Relaxed structures: Cd5Zn2S6Se

One point defect at a time was put into Cd5Zn2S6Se: Zn vacancy (next to 1 S and 3 Se); Cd vacancy (site 2 of 5); Zn-on-Cd antisite (site 3 of 5). The perfect cell has 42 atoms. Its lattice was held, and the atoms relaxed.

A neutral Zn vacancy (next to 1 S and 3 Se) in Cd5Zn2S6Se (R3m), 42-atom cell, spin-polarized, relaxed in r2SCAN:
41
Lattice="-6.1165 3.5314 0 6.1165 3.5314 0 -2.0388 -1.1771 -23.4692" pbc="T T T"
Zn -4.078 2.356 -23.366
Zn 0.001 2.353 -23.366
Zn 4.076 2.353 -23.366
S 0.004 0.003 -22.71
S -2.044 3.534 -22.71
S 2.038 3.526 -22.71
Cd 0.077 0.044 -20.141
Cd 2.039 3.443 -20.142
Cd -2.115 3.576 -20.142
S -2.039 1.177 -19.314
S 0 4.708 -19.314
S 2.039 1.177 -19.108
Zn -2.039 1.177 -16.99
Zn 0 4.708 -16.99
Se -4.078 2.343 -16.228
Se -0.01 2.36 -16.228
Se 4.087 2.36 -16.228
Cd -4.078 2.347 -13.604
Cd -0.006 2.358 -13.604
Cd 4.085 2.358 -13.604
S 0.007 0.004 -12.637
S -2.046 3.536 -12.637
S 2.039 3.523 -12.637
Cd 0 0 -10.104
Cd -2.039 3.531 -10.104
Cd 2.039 3.532 -10.104
S -2.039 1.177 -9.165
S 2.039 1.177 -9.164
S 0 4.709 -9.165
Cd -2.038 1.176 -6.627
Cd 2.04 1.178 -6.626
Cd -0.001 4.709 -6.627
S -4.077 2.354 -5.694
S 0 2.354 -5.694
S 4.078 2.354 -5.689
Cd -4.078 2.354 -3.153
Cd 0 2.354 -3.153
Cd 4.078 2.354 -3.146
S 0.002 0.001 -2.235
S -2.039 3.529 -2.235
S 2.037 3.532 -2.235

A neutral Zn vacancy (next to 1 S and 3 Se) in Cd5Zn2S6Se (R3m), 42-atom cell, spin-polarized, relaxed in PBEsol (doubtful):
41
Lattice="-6.0676 3.5032 0 6.0676 3.5032 0 -2.0225 -1.1677 -23.2586" pbc="T T T"
Zn -4.045 2.336 -23.144
Zn 0.001 2.335 -23.144
Zn 4.044 2.335 -23.144
S 0.006 0.003 -22.495
S -2.028 3.506 -22.495
S 2.023 3.497 -22.495
Cd 0.087 0.05 -19.945
Cd 2.023 3.403 -19.946
Cd -2.109 3.554 -19.946
S -2.022 1.168 -19.135
S 0 4.671 -19.135
S 2.023 1.168 -18.879
Zn -2.022 1.168 -16.816
Zn 0 4.671 -16.816
Se 0.036 2.315 -16.099
Se 4.01 2.315 -16.099
Se -4.045 2.377 -16.099
Cd -4.045 2.327 -13.496
Cd -0.007 2.339 -13.496
Cd 4.052 2.339 -13.496
S 0.006 0.003 -12.535
S -2.029 3.506 -12.535
S 2.022 3.496 -12.535
Cd -0.001 -0.001 -10.024
Cd -2.022 3.502 -10.024
Cd 2.022 3.504 -10.024
S -2.023 1.167 -9.09
S 2.022 1.168 -9.092
S -0.001 4.671 -9.09
Cd -2.023 1.166 -6.573
Cd 2.024 1.168 -6.575
Cd -0.001 4.672 -6.573
S -4.045 2.336 -5.649
S 0 2.335 -5.649
S 4.045 2.335 -5.643
Cd -4.045 2.336 -3.128
Cd 0 2.335 -3.128
Cd 4.045 2.335 -3.12
S 0.002 0.001 -2.215
S -2.022 3.501 -2.215
S 2.02 3.505 -2.215

A neutral Cd vacancy (site 2 of 5) in Cd5Zn2S6Se (R3m), 42-atom cell, spin-polarized, relaxed in r2SCAN:
41
Lattice="-6.1165 3.5314 0 6.1165 3.5314 0 -2.0388 -1.1771 -23.4692" pbc="T T T"
Zn -2.04 -1.173 -23.459
Zn -4.083 2.351 -23.459
Zn 0.003 2.351 -23.459
S -0.001 -0.001 -22.764
S -2.04 3.531 -22.774
S 2.037 3.531 -22.764
Cd 0 -0.001 -20.22
Cd -2.039 3.531 -20.228
Cd 2.038 3.531 -20.22
S -2.039 1.178 -19.283
S -4.077 4.707 -19.283
S -0.002 4.707 -19.281
Zn -2.039 1.178 -16.953
Zn -4.077 4.708 -16.953
Zn -0.001 4.708 -16.95
Se -4.078 2.354 -16.145
Se 0 2.353 -16.146
Se 4.076 2.355 -16.146
Cd -4.077 2.354 -13.476
Cd 0 2.355 -13.476
Cd 4.078 2.354 -13.476
S -6.116 3.529 -12.554
S -2.036 3.533 -12.553
S 2.037 3.533 -12.554
Cd -6.115 3.46 -9.977
Cd -1.974 3.569 -9.976
Cd 1.978 3.569 -9.977
S -2.037 1.178 -9.14
S 2.04 1.178 -9.14
S 0.002 4.71 -8.991
Cd -2.036 1.176 -6.565
Cd 2.039 1.18 -6.565
S -4.168 2.302 -5.783
S 0 2.467 -5.784
S -1.941 5.83 -5.784
Cd -4.09 2.347 -3.283
Cd -0.002 2.365 -3.286
Cd -2.03 5.879 -3.286
S -0.002 0.008 -2.309
S -2.047 3.526 -2.309
S 2.045 3.526 -2.309

A neutral Cd vacancy (site 2 of 5) in Cd5Zn2S6Se (R3m), 42-atom cell, spin-polarized, relaxed in PBEsol (doubtful):
41
Lattice="-6.0676 3.5032 0 6.0676 3.5032 0 -2.0225 -1.1677 -23.2586" pbc="T T T"
Zn -2.023 -1.165 -23.256
Zn -4.049 2.333 -23.256
Zn 0.002 2.333 -23.256
S -0.001 0 -22.569
S -2.023 3.503 -22.577
S 2.022 3.503 -22.569
Cd -2.022 3.503 -20.053
Cd 0 -0.001 -20.047
Cd 2.022 3.503 -20.047
S -2.023 1.169 -19.118
S -4.044 4.67 -19.118
S -0.001 4.67 -19.116
Zn -2.023 1.168 -16.799
Zn 2.023 1.167 -16.799
Zn -0.001 4.67 -16.796
Se -4.045 2.336 -15.991
Se 0 2.334 -15.991
Se 4.044 2.336 -15.991
Cd -4.044 2.336 -13.341
Cd 0 2.335 -13.341
Cd 4.045 2.336 -13.341
S -6.067 3.501 -12.429
S -2.02 3.504 -12.429
S 2.021 3.504 -12.429
Cd -6.067 3.422 -9.872
Cd -1.952 3.544 -9.872
Cd 1.953 3.544 -9.872
S -2.022 1.168 -9.045
S 2.023 1.168 -9.045
S 0.001 4.671 -8.872
Cd -2.021 1.168 -6.476
Cd 2.024 1.169 -6.476
S -4.166 2.266 -5.752
S 0.001 2.477 -5.752
S -1.9 5.769 -5.752
Cd -4.051 2.332 -3.279
Cd -0.001 2.341 -3.279
Cd -2.018 5.835 -3.279
S -0.001 0.006 -2.307
S -2.028 3.5 -2.307
S 2.027 3.5 -2.307

A neutral Zn-on-Cd antisite (site 3 of 5) in Cd5Zn2S6Se (R3m), 42-atom cell, relaxed in r2SCAN:
42
Lattice="-6.1165 3.5314 0 6.1165 3.5314 0 -2.0388 -1.1771 -23.4692" pbc="T T T"
Zn -4.079 2.355 -23.416
Zn 0 2.353 -23.416
Zn 4.078 2.355 -23.422
S -0.001 -0.001 -22.743
S -2.039 3.532 -22.747
S 2.04 3.531 -22.747
Cd -0.001 0 -20.186
Cd -2.039 3.532 -20.194
Cd 2.04 3.531 -20.194
S -2.041 1.179 -19.262
S 2.041 1.178 -19.262
S 0.001 4.706 -19.262
Zn -2.041 1.179 -16.929
Zn 2.041 1.179 -16.929
Zn 0 4.705 -16.929
Se 0 2.346 -16.125
Se -4.085 2.358 -16.125
Se 4.085 2.358 -16.125
Cd 0 2.313 -13.466
Cd -4.113 2.375 -13.466
Cd 4.113 2.375 -13.466
S -2.039 3.531 -12.594
S 2.039 3.531 -12.594
S 0 0 -12.407
Cd -2.039 3.531 -10.06
Cd 2.039 3.531 -10.06
Zn 0 0 -10.044
S -1.92 1.109 -9.234
S 1.92 1.109 -9.234
S 0 4.845 -9.234
Cd -2.016 1.164 -6.688
Cd 2.015 1.164 -6.688
Cd 0 4.735 -6.688
S -4.059 2.343 -5.75
S 4.059 2.343 -5.75
S 0 2.376 -5.75
Cd -4.074 2.352 -3.206
Cd 0 2.358 -3.206
Cd 4.074 2.352 -3.206
S 0 0 -2.29
S -2.039 3.531 -2.28
S 2.039 3.531 -2.28

A neutral Zn-on-Cd antisite (site 3 of 5) in Cd5Zn2S6Se (R3m), 42-atom cell, relaxed in PBEsol:
42
Lattice="-6.0676 3.5032 0 6.0676 3.5032 0 -2.0225 -1.1677 -23.2586" pbc="T T T"
Zn -4.046 2.336 -23.203
Zn 0 2.334 -23.203
Zn 4.046 2.336 -23.21
S -0.001 -0.001 -22.541
S -2.023 3.504 -22.546
S 2.023 3.503 -22.546
Cd -0.001 0 -20.008
Cd -2.022 3.504 -20.016
Cd 2.023 3.503 -20.016
S -2.025 1.17 -19.096
S 2.024 1.169 -19.096
S 0.001 4.668 -19.096
Zn -2.025 1.17 -16.776
Zn 2.026 1.169 -16.776
Zn 0 4.668 -16.776
Se -4.052 2.34 -15.975
Se 0 2.328 -15.975
Se 4.052 2.34 -15.975
Cd 0 2.297 -13.338
Cd -4.078 2.355 -13.338
Cd 4.079 2.355 -13.339
S -2.022 3.503 -12.477
S 2.023 3.503 -12.477
S 0 0 -12.299
Zn 0 0 -9.953
Cd -2.023 3.503 -9.964
Cd 2.023 3.503 -9.964
S -1.908 1.102 -9.149
S 1.908 1.102 -9.149
S 0 4.803 -9.149
Cd -2 1.154 -6.627
Cd 2 1.154 -6.626
Cd 0 4.697 -6.627
S -4.026 2.324 -5.702
S 4.026 2.325 -5.702
S 0 2.357 -5.702
Cd -4.042 2.333 -3.181
Cd -0.001 2.339 -3.181
Cd 4.042 2.333 -3.181
S 0 0 -2.276
S -2.023 3.503 -2.266
S 2.022 3.503 -2.266
